Crystal record: K4Pd2S5O (Cm)

K4Pd2S5O was built from Na2PdO3 (C2/m) by replacing Na by K, then replacing 83.3% of the O by S in an ordered pattern.

We optimised the atoms and lattice with plane-wave HSE06 in our DFT code, keeping the symmetry. We then ran G0W0@r2SCAN (VASP) on the result. For comparison we relaxed it with r2SCAN (our DFT code) and the machine-learned potential SevenNet-l3i5.

Computing times, on virtual CPUs of a shared AMD EPYC server
Method | k-points | One run
HSE06 (our DFT code) | 3×3×3 | 2.3 min on 1 CPU
r2SCAN (our DFT code) | 6×6×5 | 4.3 min on 1 CPU
DD-RSH-CAM (our DFT code) | 3×3×3 | 2.7 min on 1 CPU
G0W0@r2SCAN (VASP) | 3×3×2 | not given
evGW0@r2SCAN (VASP) | 2×2×2 | not given
SevenNet-l3i5 | n/a | under 1 s on 1 CPU
One run is the wall time to compute the 12-atom cell from scratch, at fixed geometry with those k-points, plus any analysis of its bands, orbitals and charges, which differs between methods. One run of DD-RSH-CAM (our DFT code) leaves out the run for its permittivity. Semilocal runs correct the energies, forces and stresses of HSE06 (our DFT code) for a coarse k-mesh, and a single run's time leaves them out.

The G0W0@r2SCAN gap is rough, as its basis and k-mesh aren't fully converged. The formation energy's elemental references include the S8 molecule. The HSE06 k-mesh is coarse, which can put its gap about 0.05 eV off.

Band gap (eV): HSE06 gives 1.35, G0W0@r2SCAN gives 1.50, r2SCAN gives 0.72
Formation energy (eV/atom): HSE06 gives −0.634, r2SCAN gives −0.762, SevenNet-l3i5 gives −0.553
Volume per atom (Å³): HSE06 gives 21.74, r2SCAN gives 21.70, SevenNet-l3i5 gives 22.47
Bulk modulus (GPa): SevenNet-l3i5 gives 40
Harmonic-mean electron mass (m_e): r2SCAN gives 3.221
Harmonic-mean hole mass (m_e): r2SCAN gives 1.85

In HSE06 the gap is indirect. The self-consistent evGW0@r2SCAN in the program VASP gives a band gap of 1.58 eV.

At 0 K, HSE06 finds no imaginary vibration at the zone centre. Its HSE06 energy of mixing from K2PdO3 and K2PdS3 in the C2/m structure is +41 meV/atom.

Monoclinic, Cm (No. 8), with a = 6.693 Å, b = 11.161 Å, c = 7.199 Å, β = 104.1°
O 2a (0.141, 0, 0.651)
S 2a (0.826, 0, 0.315), 4b (0.261, 0.1962, 0.319), 4b (0.254, 0.2986, 0.690)
K 2a (0.011, 0, 0.951), 2a (0.476, 0, 0.542), 4b (0.006, 0.3508, 0.010)
Pd 4b (0.002, 0.1593, 0.501)

Pd has 1 O at 2.17 and 5 S at 2.36 to 2.45 Å.